Relaxed structures: Al3PAs2

In Al3PAs2, one Al atom in 15 (next to 4 As) was replaced by Be, Ga or Sn. All runs used one cell of 30 atoms, in which the atoms and the lattice relaxed.

Be substituting for Al (next to 4 As) in Al3PAs2 (I-4m2), 1 in 15, relaxed in r2SCAN (VASP):
{"group": "I-4", "cell": {"a": 8.823, "c": 16.704}, "sites": [["Al", "4e", 0, 0, 0.3296], ["Al", "8g", 0.096, 0.2978, 0.1692], ["Al", "8g", 0.1001, 0.2963, 0.831], ["Al", "8g", 0.1056, 0.3019, 0.4988], ["As", "4f", 0, 0.5, 0.585], ["As", "8g", 0.094, 0.8131, 0.0805], ["As", "8g", 0.0988, 0.7983, 0.415], ["Be", "2a", 0, 0, 0], ["P", "2c", 0, 0.5, 0.25], ["P", "8g", 0.1012, 0.7995, 0.7496]]}

Be substituting for Al (next to 4 As) in Al3PAs2 (I-4m2), 1 in 15, relaxed in PBE (VASP):
{"group": "I-4", "cell": {"a": 8.895, "c": 16.833}, "sites": [["Al", "4e", 0, 0, 0.3291], ["Al", "8g", 0.0955, 0.2977, 0.1694], ["Al", "8g", 0.1002, 0.296, 0.8307], ["Al", "8g", 0.106, 0.302, 0.4987], ["As", "4f", 0, 0.5, 0.5852], ["As", "8g", 0.0934, 0.8145, 0.0801], ["As", "8g", 0.0987, 0.7982, 0.4148], ["Be", "2a", 0, 0, 0], ["P", "2c", 0, 0.5, 0.25], ["P", "8g", 0.1014, 0.7994, 0.7496]]}

Ga substituting for Al (next to 4 As) in Al3PAs2 (I-4m2), 1 in 15, relaxed in r2SCAN (VASP):
{"group": "I-4", "cell": {"a": 8.865, "c": 16.818}, "sites": [["Al", "4e", 0, 0, 0.3295], ["Al", "8g", 0.0998, 0.2999, 0.8296], ["Al", "8g", 0.1, 0.3, 0.5001], ["Al", "8g", 0.1001, 0.2999, 0.1704], ["As", "4f", 0, 0.5, 0.5853], ["As", "8g", 0.0998, 0.8, 0.4147], ["As", "8g", 0.1002, 0.7996, 0.0853], ["Ga", "2a", 0, 0, 0], ["P", "2c", 0, 0.5, 0.25], ["P", "8g", 0.1001, 0.8, 0.75]]}

Ga substituting for Al (next to 4 As) in Al3PAs2 (I-4m2), 1 in 15, relaxed in PBE (VASP):
{"group": "I-4", "cell": {"a": 8.943, "c": 16.967}, "sites": [["Al", "4e", 0, 0, 0.3291], ["Al", "8g", 0.0998, 0.2999, 0.5001], ["Al", "8g", 0.0999, 0.3001, 0.8292], ["Al", "8g", 0.1001, 0.3, 0.1708], ["As", "4f", 0, 0.5, 0.5855], ["As", "8g", 0.1, 0.8001, 0.4145], ["As", "8g", 0.1004, 0.7992, 0.0856], ["Ga", "2a", 0, 0, 0], ["P", "2c", 0, 0.5, 0.25], ["P", "8g", 0.1, 0.8, 0.75]]}

Sn substituting for Al (next to 4 As) in Al3PAs2 (I-4m2), 1 in 15, relaxed in r2SCAN (VASP):
{"group": "I-4", "cell": {"a": 8.875, "c": 16.964}, "sites": [["Al", "4e", 0, 0, 0.3293], ["Al", "8g", 0.0953, 0.2983, 0.5015], ["Al", "8g", 0.0993, 0.3034, 0.8274], ["Al", "8g", 0.1043, 0.3018, 0.1724], ["As", "4f", 0, 0.5, 0.5856], ["As", "8g", 0.1007, 0.8009, 0.4147], ["As", "8g", 0.1055, 0.7877, 0.0899], ["P", "2c", 0, 0.5, 0.25], ["P", "8g", 0.0988, 0.8008, 0.7501], ["Sn", "2a", 0, 0, 0]]}

Sn substituting for Al (next to 4 As) in Al3PAs2 (I-4m2), 1 in 15, relaxed in PBE (VASP):
{"group": "I-4", "cell": {"a": 8.974, "c": 17.101}, "sites": [["Al", "4e", 0, 0, 0.3289], ["Al", "8g", 0.0943, 0.2986, 0.5011], ["Al", "8g", 0.1008, 0.3033, 0.8271], ["Al", "8g", 0.1041, 0.3021, 0.1727], ["As", "4f", 0, 0.5, 0.586], ["As", "8g", 0.1016, 0.8015, 0.4145], ["As", "8g", 0.1063, 0.7851, 0.091], ["P", "2c", 0, 0.5, 0.25], ["P", "8g", 0.098, 0.8011, 0.7505], ["Sn", "2a", 0, 0, 0]]}
